Relaxed structures: CdZn5O6

Hydrostatic pressure was applied to CdZn5O6. The atoms and the lattice relaxed at each pressure.

CdZn5O6 (P3m1), at 4 GPa, relaxed in PBE (VASP):
{"group": "P3m1", "cell": {"a": 3.293, "c": 16.226}, "sites": [["Cd", "1a", 0, 0, 0.8287], ["O", "1a", 0, 0, 0.0501], ["O", "1a", 0, 0, 0.3712], ["O", "1a", 0, 0, 0.692], ["O", "1b", "1/3", "2/3", 0.2107], ["O", "1b", "1/3", "2/3", 0.5316], ["O", "1b", "1/3", "2/3", 0.8911], ["Zn", "1a", 0, 0, 0.1722], ["Zn", "1a", 0, 0, 0.4934], ["Zn", "1b", "1/3", "2/3", 0.0118], ["Zn", "1b", "1/3", "2/3", 0.3328], ["Zn", "1b", "1/3", "2/3", 0.6539]]}

CdZn5O6 (P3m1), at 8 GPa, relaxed in PBE (VASP):
{"group": "P3m1", "cell": {"a": 3.26, "c": 16.112}, "sites": [["Cd", "1a", 0, 0, 0.8281], ["O", "1a", 0, 0, 0.0503], ["O", "1a", 0, 0, 0.3713], ["O", "1a", 0, 0, 0.6919], ["O", "1b", "1/3", "2/3", 0.2108], ["O", "1b", "1/3", "2/3", 0.5317], ["O", "1b", "1/3", "2/3", 0.8916], ["Zn", "1a", 0, 0, 0.1722], ["Zn", "1a", 0, 0, 0.4933], ["Zn", "1b", "1/3", "2/3", 0.0119], ["Zn", "1b", "1/3", "2/3", 0.3327], ["Zn", "1b", "1/3", "2/3", 0.6537]]}

CdZn5O6 (P3m1), at 12 GPa, relaxed in PBE (VASP):
{"group": "P3m1", "cell": {"a": 3.23, "c": 16.014}, "sites": [["Cd", "1a", 0, 0, 0.8275], ["O", "1a", 0, 0, 0.0505], ["O", "1a", 0, 0, 0.3714], ["O", "1a", 0, 0, 0.6919], ["O", "1b", "1/3", "2/3", 0.2109], ["O", "1b", "1/3", "2/3", 0.5317], ["O", "1b", "1/3", "2/3", 0.8919], ["Zn", "1a", 0, 0, 0.1722], ["Zn", "1a", 0, 0, 0.4931], ["Zn", "1b", "1/3", "2/3", 0.012], ["Zn", "1b", "1/3", "2/3", 0.3327], ["Zn", "1b", "1/3", "2/3", 0.6536]]}

CdZn5O6 (P3m1), at 16 GPa, relaxed in PBE (VASP):
{"group": "P3m1", "cell": {"a": 3.202, "c": 15.934}, "sites": [["Cd", "1a", 0, 0, 0.827], ["O", "1a", 0, 0, 0.0508], ["O", "1a", 0, 0, 0.3715], ["O", "1a", 0, 0, 0.6919], ["O", "1b", "1/3", "2/3", 0.2111], ["O", "1b", "1/3", "2/3", 0.5318], ["O", "1b", "1/3", "2/3", 0.8923], ["Zn", "1a", 0, 0, 0.1721], ["Zn", "1a", 0, 0, 0.493], ["Zn", "1b", "1/3", "2/3", 0.012], ["Zn", "1b", "1/3", "2/3", 0.3326], ["Zn", "1b", "1/3", "2/3", 0.6534]]}
